Crystal record: Pb2MnCuO4 (P4/mmm)

This crystal was modelled from Pb2MnHgO4 (P4/mmm; itself made from HgBa2CuO4 by substitution) by replacing Hg by Cu.

Method
We optimised the atoms and lattice with plane-wave PBE in VASP, keeping the symmetry. For comparison we relaxed it with the machine-learned potential PET-OMat-S.

Computing times, on virtual CPUs of a shared server
Method | k-points | Work | Runs | Total CPU time
PBE (VASP) | 6×6×3 | 4 cells of 16 atoms, relaxed | 43 | 11 h
PET-OMat-S | n/a | 4 cells of 16 atoms, relaxed, some with phonons | 93 | 0.5 min
This crystal was computed as one of a series. A total includes any relaxation, mostly from another method's geometry, and further runs for band edges, spin states, other properties or references, whose cells and meshes can differ.

The cell's proportions changed by 26% as it relaxed. A machine-learned potential finds that this structure, once disturbed, distorts and gains at least 58 meV per atom. Spin-orbit coupling is left out of the properties listed below, though the crystal holds Pb. The formation energy's elemental references include antiferromagnetic fcc Mn. Bulk Pb2MnCuO4 was computed with one antiparallel order, which can lower its symmetry. At its relaxed geometry under PBE, the parallel order ends about 65 meV per magnetic atom higher, and no other order was tried.

Structure
Tetragonal, P4/mmm (No. 123), with a = 3.811 Å, c = 8.276 Å
O 2g (0, 0, 0.220), 2e (0, 1/2, 1/2)
Mn 1b (0, 0, 1/2)
Cu 1a (0, 0, 0)
Pb 2h (1/2, 1/2, 0.264)

Stability
At 0 K, PET-OMat-S finds it unstable, with imaginary vibration at the zone centre (down to 183i cm⁻¹).

Properties
Property | Method and value
Band gap (eV) | PBE gives 0.20
Formation energy (eV/atom) | PBE gives −1.088
Volume per atom (Å³) | PBE gives 15.02, PET-OMat-S gives 15.28